Crystal record: Ba2In3Bi2 (C2/m)

The starting structure is a calculated one from the Alexandria database (agm003307606).

We optimised the atoms and lattice with plane-wave PBEsol in our DFT code, keeping the symmetry. We then ran the hybrid HSE06 (our DFT code) on the result.

Computing times, on virtual CPUs of a shared AMD EPYC server
Method | k-points | One run
PBEsol (our DFT code) | 8×8×5 | 1.9 min on 1 CPU
r2SCAN (VASP) | 8×8×5 | not given
HSE06 (our DFT code) | 8×8×5 | 1.7 min on 8 CPUs
HSE12s (our DFT code) | 8×8×5 | 86 s on 8 CPUs
One run is the wall time to compute the 7-atom cell from scratch, at fixed geometry with those k-points, plus any analysis of its bands, orbitals and charges, which differs between methods.

HSE06 tends to make a metal's bands too wide and its moments too large, so a GGA is often nearer to measurement. The density of states is a broadened average over interpolated bands, and can be 20% or more from the value at the Fermi level itself.

The crystal is monoclinic (C2/m). Its primitive cell in extended XYZ format, in Å:
7
Lattice="6.0018 -2.6378 0.0301 6.0018 2.6378 0.0301 -2.1352 0 7.2414" pbc="T T T"
In 0 0 0
In 0.269 0 2.979
In 9.6 0 4.323
Ba 3.834 0 1.723
Ba 6.034 0 5.579
Bi 2.477 0 5.43
Bi 7.391 0 1.872

Property | Method and value
Formation energy (eV/atom) | PBEsol gives −0.529
Volume per atom (Å³) | PBEsol gives 32.80
Bulk modulus (GPa) | PBEsol gives 35
Density of states at E_F (states/eV per atom) | PBEsol gives 0.46, HSE06 gives 0.39
Shear modulus (GPa) | PBEsol gives 12
Debye temperature from elasticity (K) | PBEsol gives 130
Highest phonon at Γ (cm⁻¹) | PBEsol gives 132

It has no band gap in PBEsol. It has none in HSE06 or HSE12s either. r2SCAN in our DFT code has no result, as it relaxes the parent to another structure. The machine-learned potential PET-MAD-S 1.6 has no result, as it relaxes the parent to another structure.

At 0 K, PBEsol finds no imaginary vibration at the zone centre.